Computed properties of CuCoS2 (R-3m)

This crystal was modelled from AuCrS2 (R3m) by replacing Au by Cu, then replacing Cr by Co.

PBEsol: plane-wave DFT (VASP), gave the structure
MACE-MPA-0: machine-learned potential, relaxed for itself
r2SCAN: meta-GGA DFT (VASP), at the PBEsol geometry
PBE: plane-wave DFT (Quantum ESPRESSO), at the PBEsol geometry

Computing times, on virtual CPUs of a shared server
Method | k-points | One run
PBEsol (VASP) | 11×11×11 | not given
PBE (Quantum ESPRESSO) | 11×11×11 | 4.1 min on 8 CPUs
r2SCAN (VASP) | 11×11×11 | not given
MACE-MPA-0 | n/a | under 1 s on 1 CPU
One run is the wall time to compute the 8-atom cell from scratch, at fixed geometry with those k-points, plus any analysis of its bands, orbitals and charges, which differs between methods.

The properties listed below are for a state with no moment on Co. The formation energy's elemental references include the S8 molecule.

Trigonal, R-3m (No. 166, hexagonal axes), with a = 3.317 Å, c = 19.558 Å
S 6c (0, 0, 0.1093)
Co 3b (0, 0, 1/2)
Cu 3a (0, 0, 0)

Co has 6 S at 2.22 Å.

Property | Method and value
Band gap (eV) | PBEsol gives 0.16, r2SCAN gives 0.54, PBE gives 0.29
Formation energy (eV/atom) | PBEsol gives −0.358, MACE-MPA-0 gives −0.291
Volume per atom (Å³) | PBEsol gives 15.53, MACE-MPA-0 gives 16.01
Bulk modulus (GPa) | MACE-MPA-0 gives 81
Harmonic-mean electron mass (m_e) | r2SCAN gives 0.475
Harmonic-mean hole mass (m_e) | r2SCAN gives 0.93

The PBEsol gap is so narrow that the bands may be crossed or inverted.

At 0 K, MACE-MPA-0 finds it unstable, with imaginary vibration in a supercell of 32 atoms (down to 50i cm⁻¹).